Relaxed structures: Ba2ZrPbO6

In Ba2ZrPbO6, every Ba atom was replaced by Ca, Sr or Sn. Each began in the structure of Ba2ZrPbO6, and the atoms and the lattice relaxed within its symmetry.

Sn2ZrPbO6 (Fm-3m), unstable to distortion according to a learned potential, relaxed in PBEsol (GPAW):
{"group": "Fm-3m", "cell": {"a": 8.317}, "sites": [["O", "24e", 0, 0, 0.2461], ["Pb", "4b", 0, 0, 0.5], ["Sn", "8c", 0.25, 0.25, 0.25], ["Zr", "4a", 0, 0, 0]]}

Sr2ZrPbO6 (Fm-3m), held on the lattice of Ba2ZrPbO6, relaxed in PBEsol (GPAW):
{"group": "Fm-3m", "cell": {"a": 8.442}, "sites": [["O", "24e", 0, 0, 0.2454], ["Pb", "4b", 0, 0, 0.5], ["Sr", "8c", 0.25, 0.25, 0.25], ["Zr", "4a", 0, 0, 0]]}
